Relaxed structures: SnSi3Ge4

One point defect at a time was put into SnSi3Ge4: Si vacancy (next to 4 Si); Ge vacancy (site 4 of 4). The perfect cell has 32 atoms. Its lattice was held, and the atoms relaxed.

SnSi3Ge4 (P3m1), relaxed in PBE (GPAW):
{"group": "P3m1", "cell": {"a": 4.058, "c": 13.39}, "sites": [["Ge", "1b", "1/3", "2/3", 0.4161], ["Ge", "1b", "1/3", "2/3", 0.6007], ["Ge", "1c", "2/3", "1/3", 0.6631], ["Ge", "1c", "2/3", "1/3", 0.851], ["Si", "1a", 0, 0, 0.1391], ["Si", "1b", "1/3", "2/3", 0.0856], ["Si", "1b", "1/3", "2/3", 0.9088], ["Sn", "1a", 0, 0, 0.3357]]}

A neutral Si vacancy (next to 4 Si) in SnSi3Ge4 (P3m1), 32-atom cell, relaxed in PBE (GPAW):
{"group": "P3m1", "cell": {"a": 8.116, "c": 13.39}, "sites": [["Ge", "1a", 0, 0, 0.4026], ["Ge", "1a", 0, 0, 0.5876], ["Ge", "1c", "2/3", "1/3", 0.1526], ["Ge", "1c", "2/3", "1/3", 0.3409], ["Ge", "3d", 0.1626, 0.3251, 0.1478], ["Ge", "3d", 0.1668, 0.3336, 0.3367], ["Ge", "3d", 0.5, 0, 0.4035], ["Ge", "3d", 0.5012, 0.0024, 0.5894], ["Si", "1a", 0, 0, 0.9439], ["Si", "1b", "1/3", "2/3", 0.8674], ["Si", "3d", 0.001, 0.5005, 0.0959], ["Si", "3d", 0.3257, 0.1629, 0.8727], ["Si", "3d", 0.5008, 0.0017, 0.9196], ["Sn", "1b", "1/3", "2/3", 0.6703], ["Sn", "3d", 0.3302, 0.1651, 0.6743]]}

A neutral Ge vacancy (site 4 of 4) in SnSi3Ge4 (P3m1), 32-atom cell, relaxed in PBE (GPAW):
{"group": "P3m1", "cell": {"a": 8.116, "c": 13.39}, "sites": [["Ge", "1a", 0, 0, 0.2892], ["Ge", "1b", "1/3", "2/3", 0.4008], ["Ge", "1b", "1/3", "2/3", 0.586], ["Ge", "3d", 0.0022, 0.5011, 0.1537], ["Ge", "3d", 0.314, 0.157, 0.3914], ["Ge", "3d", 0.3304, 0.1652, 0.578], ["Ge", "3d", 0.5014, 0.0028, 0.3408], ["Si", "1b", "1/3", "2/3", 0.0931], ["Si", "1b", "1/3", "2/3", 0.9162], ["Si", "1c", "2/3", "1/3", 0.8626], ["Si", "3d", 0.1659, 0.3318, 0.8644], ["Si", "3d", 0.3332, 0.1666, 0.0982], ["Si", "3d", 0.3332, 0.1666, 0.9204], ["Sn", "1c", "2/3", "1/3", 0.6616], ["Sn", "3d", 0.165, 0.33, 0.6668]]}
